Relaxed structures: TiCu2Al4

Films of TiCu2Al4 with (11-20) faces were cut to different thicknesses. Each has the bulk's composition, and bare surfaces. The in-plane lattice was held at the bulk's, and all atoms relaxed.

TiCu2Al4 (R3m), relaxed in PBEsol:
{"group": "R3m", "cell": {"a": 2.81, "c": 45.212}, "sites": [["Al", "3a", 0, 0, 0.1462], ["Al", "3a", 0, 0, 0.4283], ["Al", "3a", 0, 0, 0.8636], ["Al", "3a", 0, 0, 0.9937], ["Cu", "3a", 0, 0, 0.2829], ["Cu", "3a", 0, 0, 0.5734], ["Ti", "3a", 0, 0, 0.7118]]}

TiCu2Al4 (R3m), relaxed in r2SCAN+rVV10:
{"group": "R3m", "cell": {"a": 2.807, "c": 45.209}, "sites": [["Al", "3a", 0, 0, 0.0063], ["Al", "3a", 0, 0, 0.1367], ["Al", "3a", 0, 0, 0.5712], ["Al", "3a", 0, 0, 0.8537], ["Cu", "3a", 0, 0, 0.4269], ["Cu", "3a", 0, 0, 0.7172], ["Ti", "3a", 0, 0, 0.2879]]}

The (11-20) surface of TiCu2Al4 (R3m), 4.2 Å film, relaxed in r2SCAN:
21
Lattice="15.184 0.0017 0 -0.522 4.8456 0 0 0 15.81" pbc="T T F"
Al 8.695 1.79 6.484
Al 14.707 2.482 6.499
Al 6.327 3.045 6.478
Al 3.915 4.336 6.478
Ti 1.954 1.018 6.554
Cu 10.833 0.52 6.72
Cu 12.492 3.766 6.731
Al 14.921 0.061 7.905
Al 6.566 0.629 7.905
Cu 12.795 1.435 7.905
Al 4.158 1.953 7.905
Cu 10.527 2.852 7.905
Ti 1.736 3.439 7.905
Al 8.44 4.195 7.905
Cu 10.833 0.52 9.09
Cu 12.492 3.766 9.079
Ti 1.954 1.018 9.256
Al 8.695 1.79 9.326
Al 14.707 2.482 9.311
Al 6.327 3.045 9.332
Al 3.915 4.336 9.332

The (11-20) surface of TiCu2Al4 (R3m), 4.2 Å film, relaxed in PBEsol:
21
Lattice="15.1575 0.0013 0 -0.5212 4.8383 0 0 0 15.81" pbc="T T F"
Al 8.702 1.761 6.472
Al 14.669 2.502 6.492
Al 6.318 3.03 6.466
Al 3.893 4.338 6.468
Ti 1.942 1.037 6.58
Cu 10.831 0.48 6.721
Cu 12.463 3.782 6.731
Al 14.886 0.08 7.905
Al 6.559 0.619 7.905
Cu 12.768 1.449 7.905
Al 4.143 1.964 7.905
Cu 10.522 2.819 7.905
Ti 1.723 3.447 7.905
Al 8.439 4.161 7.905
Cu 10.831 0.48 9.089
Cu 12.463 3.782 9.079
Ti 1.942 1.037 9.23
Al 8.702 1.761 9.338
Al 14.669 2.502 9.318
Al 6.318 3.03 9.344
Al 3.893 4.338 9.342

The (11-20) surface of TiCu2Al4 (R3m), 4.2 Å film, relaxed in r2SCAN+rVV10:
21
Lattice="15.1551 0.0024 0 -0.5207 4.8342 0 0 0 15.81" pbc="T T F"
Al 8.687 1.781 6.482
Al 14.67 2.484 6.495
Al 6.317 3.035 6.478
Al 3.906 4.322 6.476
Ti 1.948 1.015 6.553
Cu 10.821 0.511 6.721
Cu 12.462 3.771 6.732
Al 14.89 0.07 7.905
Al 6.556 0.623 7.905
Cu 12.767 1.443 7.905
Al 4.149 1.945 7.905
Cu 10.511 2.841 7.905
Ti 1.728 3.43 7.905
Al 8.429 4.181 7.905
Cu 10.821 0.511 9.089
Cu 12.462 3.771 9.078
Ti 1.948 1.015 9.257
Al 8.687 1.781 9.328
Al 14.67 2.484 9.315
Al 6.317 3.035 9.332
Al 3.906 4.322 9.334

The (11-20) surface of TiCu2Al4 (R3m), 5.6 Å film, relaxed in r2SCAN:
28
Lattice="15.184 0.0017 0 -0.522 4.8456 0 0 0 17.215" pbc="T T F"
Ti 1.988 0.977 6.502
Al 8.714 1.768 6.512
Al 6.316 3.045 6.504
Al 3.905 4.345 6.489
Al 14.679 2.522 6.564
Cu 10.829 0.441 6.89
Cu 12.488 3.845 6.91
Al 14.978 0.108 7.843
Cu 10.525 2.823 7.848
Al 6.564 0.633 7.85
Cu 12.787 1.467 7.86
Al 4.157 1.97 7.864
Ti 1.745 3.422 7.941
Al 8.404 4.145 7.871
Ti 2.006 0.999 9.274
Al 8.665 1.722 9.344
Cu 10.786 0.4 9.367
Al 14.717 2.531 9.372
Al 6.303 3.056 9.365
Cu 12.526 3.89 9.355
Al 3.896 4.393 9.351
Cu 12.749 1.422 10.305
Cu 10.568 2.863 10.325
Al 14.94 0.099 10.651
Al 6.577 0.622 10.711
Al 4.166 1.922 10.726
Ti 1.727 3.4 10.713
Al 8.453 4.191 10.703

The (11-20) surface of TiCu2Al4 (R3m), 5.6 Å film, relaxed in PBEsol:
28
Lattice="15.1575 0.0013 0 -0.5212 4.8383 0 0 0 17.215" pbc="T T F"
Ti 1.976 1.009 6.546
Al 8.721 1.733 6.495
Al 14.647 2.544 6.549
Al 6.303 3.027 6.476
Al 3.883 4.342 6.467
Cu 10.826 0.407 6.897
Cu 12.467 3.848 6.921
Al 6.552 0.619 7.843
Cu 10.518 2.789 7.845
Al 14.943 0.125 7.851
Cu 12.765 1.474 7.852
Al 4.139 1.984 7.874
Ti 1.732 3.448 7.932
Al 8.401 4.11 7.869
Ti 1.993 1.029 9.283
Al 8.662 1.691 9.346
Al 3.879 4.403 9.341
Cu 10.778 0.37 9.37
Al 14.683 2.544 9.364
Al 6.291 3.039 9.372
Cu 12.505 3.893 9.363
Cu 12.728 1.429 10.294
Cu 10.565 2.826 10.318
Al 14.907 0.125 10.666
Al 6.564 0.608 10.739
Al 4.143 1.923 10.748
Ti 1.715 3.428 10.669
Al 8.46 4.152 10.72

The (11-20) surface of TiCu2Al4 (R3m), 5.6 Å film, relaxed in r2SCAN+rVV10:
28
Lattice="15.1551 0.0024 0 -0.5207 4.8342 0 0 0 17.215" pbc="T T F"
Ti 1.979 0.976 6.501
Al 8.707 1.762 6.509
Al 6.306 3.033 6.501
Al 3.895 4.33 6.485
Al 14.643 2.525 6.556
Cu 10.817 0.436 6.89
Cu 12.461 3.844 6.91
Al 14.944 0.116 7.846
Al 6.554 0.627 7.851
Cu 12.76 1.473 7.866
Al 4.148 1.96 7.863
Cu 10.511 2.814 7.855
Ti 1.738 3.413 7.941
Al 8.394 4.133 7.872
Ti 1.998 0.996 9.274
Al 8.654 1.716 9.343
Cu 12.499 3.89 9.349
Cu 10.771 0.397 9.36
Al 14.684 2.533 9.369
Al 6.294 3.044 9.364
Al 3.887 4.377 9.352
Cu 12.721 1.427 10.305
Cu 10.556 2.853 10.325
Al 14.904 0.107 10.659
Al 6.567 0.616 10.714
Al 4.156 1.913 10.73
Ti 1.718 3.393 10.714
Al 8.447 4.179 10.706

The (11-20) surface of TiCu2Al4 (R3m), 7.0 Å film, relaxed in r2SCAN:
35
Lattice="15.184 0.0017 0 -0.522 4.8456 0 0 0 18.62" pbc="T T F"
Ti 1.974 1.017 6.462
Al 8.758 1.724 6.527
Al 6.296 3.076 6.526
Al 3.905 4.424 6.484
Al 14.628 2.48 6.586
Cu 10.861 0.44 6.877
Cu 12.482 3.81 6.911
Al 4.134 2.02 7.843
Al 14.978 0.078 7.882
Al 6.568 0.658 7.867
Ti 1.723 3.466 7.91
Al 8.43 4.129 7.871
Cu 12.784 1.427 7.996
Cu 10.549 2.781 7.979
Cu 10.852 0.351 9.31
Ti 2.016 1.034 9.31
Al 8.684 1.681 9.31
Al 14.716 2.492 9.31
Al 6.29 3.081 9.31
Cu 12.487 3.82 9.31
Al 3.884 4.469 9.31
Cu 12.784 1.427 10.624
Cu 10.549 2.781 10.641
Al 14.978 0.078 10.738
Ti 1.723 3.466 10.71
Al 8.43 4.129 10.749
Al 6.568 0.658 10.753
Al 4.134 2.02 10.777
Cu 10.861 0.44 11.743
Cu 12.482 3.81 11.709
Al 14.628 2.48 12.034
Al 8.758 1.724 12.093
Al 6.296 3.076 12.094
Al 3.905 4.424 12.136
Ti 1.974 1.017 12.158

The (11-20) surface of TiCu2Al4 (R3m), 7.0 Å film, relaxed in PBEsol:
35
Lattice="15.1575 0.0013 0 -0.5212 4.8383 0 0 0 18.62" pbc="T T F"
Ti 1.959 1.042 6.519
Al 8.766 1.7 6.508
Al 6.283 3.065 6.494
Al 3.887 4.438 6.471
Al 14.595 2.486 6.578
Cu 10.86 0.416 6.879
Cu 12.454 3.804 6.914
Al 14.942 0.076 7.885
Al 6.558 0.655 7.852
Al 4.12 2.044 7.852
Ti 1.709 3.482 7.901
Al 8.428 4.102 7.86
Cu 12.762 1.42 8.006
Cu 10.54 2.752 7.986
Cu 10.836 0.329 9.31
Ti 2.004 1.056 9.31
Al 8.679 1.658 9.31
Al 14.694 2.493 9.31
Al 6.28 3.077 9.31
Cu 12.467 3.797 9.31
Al 3.864 4.485 9.31
Cu 12.762 1.42 10.614
Cu 10.54 2.752 10.634
Al 14.942 0.076 10.735
Ti 1.709 3.482 10.719
Al 6.558 0.655 10.768
Al 4.12 2.044 10.768
Al 8.428 4.102 10.76
Cu 10.86 0.416 11.741
Cu 12.454 3.804 11.706
Al 14.595 2.486 12.042
Ti 1.959 1.042 12.101
Al 8.766 1.7 12.112
Al 6.283 3.065 12.126
Al 3.887 4.438 12.149

The (11-20) surface of TiCu2Al4 (R3m), 7.0 Å film, relaxed in r2SCAN+rVV10:
35
Lattice="15.1551 0.0024 0 -0.5207 4.8342 0 0 0 18.62" pbc="T T F"
Ti 1.965 1.015 6.46
Al 8.748 1.72 6.524
Al 6.288 3.065 6.522
Al 3.899 4.41 6.48
Al 14.591 2.482 6.583
Cu 10.846 0.437 6.882
Cu 12.452 3.81 6.916
Al 4.126 2.011 7.845
Al 14.948 0.084 7.885
Al 6.557 0.653 7.869
Ti 1.718 3.457 7.906
Al 8.417 4.118 7.874
Cu 12.757 1.43 8.005
Cu 10.532 2.773 7.987
Cu 10.834 0.348 9.31
Ti 2.01 1.032 9.31
Al 8.671 1.675 9.31
Al 14.688 2.493 9.31
Al 6.279 3.07 9.31
Cu 12.463 3.816 9.31
Al 3.876 4.453 9.31
Cu 12.757 1.43 10.615
Cu 10.532 2.773 10.633
Al 14.948 0.084 10.735
Ti 1.718 3.457 10.714
Al 8.417 4.118 10.746
Al 6.557 0.653 10.751
Al 4.126 2.011 10.775
Cu 10.846 0.437 11.738
Cu 12.452 3.81 11.704
Al 14.591 2.482 12.037
Al 8.748 1.72 12.096
Al 6.288 3.065 12.098
Al 3.899 4.41 12.14
Ti 1.965 1.015 12.16
